Computed properties of CdBe4SSe4 (R3m)

This crystal was built from HgZn4SSe4 (R3m; itself made from Zn5SSe4 by substitution) by replacing Zn by Be, then replacing Hg by Cd.

How was it computed?
VASP relaxed the cell in HSE06, with PBE PAW potentials (Be, S, Se, Cd), a 450 eV cutoff, Gaussian smearing of 0.02 eV, 25% exact exchange screened at 0.2 1/Å, and energies, forces and stresses corrected to twice the k-points along each axis by r2SCAN's change. A copy was also relaxed with r2SCAN (VASP) and the machine-learned potential PET-OMat-S.

Computing times, on virtual CPUs of a shared AMD EPYC server
Method | k-points | One run
HSE06 (VASP) | 4×4×4 | 5.2 min on 16 CPUs
r2SCAN (VASP) | 7×7×7 | 3.7 min on 2 CPUs
rMGGAC (VASP) | 7×7×7 | 2.5 min on 4 CPUs
TPSS (VASP) | 7×7×7 | 2.9 min on 4 CPUs
DD-r2SCANH (VASP) | 4×4×4 | 2.7 min on 16 CPUs
PET-OMat-S | n/a | under 1 s on 1 CPU
One run is the wall time to compute the 10-atom cell from scratch, at fixed geometry with those k-points, plus any analysis of its bands, orbitals and charges, which differs between methods. One run of DD-r2SCANH (VASP) leaves out the run for its permittivity. Semilocal runs correct the energies, forces and stresses of HSE06 (VASP) for a coarse k-mesh, and a single run's time leaves them out.

The formation energy's elemental references include the S8 molecule. The HSE06 k-mesh is coarse, which can put its gap about 0.05 eV off.

What does the calculation predict?
Method | Band gap (eV) | Formation energy (eV/atom) | Volume per atom (Å³) | Bulk modulus (GPa)
HSE06 | 2.16 | −0.842 | 18.50 | n/a
r2SCAN | 1.76 | −0.856 | 18.68 | n/a
PET-OMat-S | n/a | −0.722 | 18.88 | 65

In HSE06 the gap is indirect; the valence edge is mainly Se p. PBEsol in the program VASP disagrees on the band gap, giving 1.15 eV.

What is known of its stability?
At 0 K, PET-OMat-S finds no imaginary vibration in a supercell of 40 atoms.

Where are the atoms?
data_CdBe4SSe4
_symmetry_space_group_name_H-M 'R3m'
_symmetry_Int_Tables_number 160
_cell_length_a 3.708
_cell_length_b 3.708
_cell_length_c 46.617
_cell_angle_alpha 90
_cell_angle_beta 90
_cell_angle_gamma 120
loop_
_atom_site_label
_atom_site_fract_x
_atom_site_fract_y
_atom_site_fract_z
S1 0 0 0.0492
Be1 0 0 0.0045
Be2 0 0 0.3961
Be3 0 0 0.7924
Be4 0 0 0.6077
Se1 0 0 0.4436
Se2 0 0 0.8396
Se3 0 0 0.2588
Se4 0 0 0.6552
Cd1 0 0 0.2028